Nb2ZrGeO8 (I-42m)

This crystal was modelled from HfZrO4 (P-4m2; itself made from HfO2 by substitution) by replacing 50% of the Zr by Ti in an ordered pattern, then replacing Ti by Ge, then replacing Hf by Nb.

How was it computed?
Structure relaxed by r2SCAN in the program VASP. Relaxed separately: the machine-learned potential MACE-MPA-0.

Computing times, on virtual CPUs of a shared Intel Xeon server
Method | k-points | One run
r2SCAN (VASP) | 9×9×9 | not given
r2SCAN (GPAW) | 9×9×9 | 8.5 min on 8 CPUs
revTPSS (VASP) | 9×9×9 | not given
MACE-MPA-0 | n/a | under 1 s on 1 CPU
One run is the wall time to compute the 12-atom cell from scratch, at fixed geometry with those k-points, plus any analysis of its bands, orbitals and charges, which differs between methods.

A machine-learned potential finds that this structure, once disturbed, distorts and gains at least 19 meV per atom. The density of states is a broadened average over interpolated bands, and can be 20% or more from the value at the Fermi level itself.

What does the calculation predict?
Property | r2SCAN | MACE-MPA-0
Formation energy (eV/atom) | −2.739 | −2.608
Volume per atom (Å³) | 10.60 | 10.95
Density of states within 0.4 eV of E_F (states/eV per atom) | 0.49 | n/a

It has no band gap in r2SCAN, and the states at the Fermi level are mainly Nb d.

What is known of its stability?
At 0 K, MACE-MPA-0 finds almost no stiffness against one strain.

Where are the atoms?
The crystal is tetragonal, I-42m (No. 121), with a = 4.948 Å, c = 10.385 Å. Its sites are O 8i (0.285, 0.285, 0.4083), 8i (0.301, 0.301, 0.1611); Ge 2a (0, 0, 0); Zr 2b (0, 0, 1/2); Nb 4d (0, 1/2, 1/4).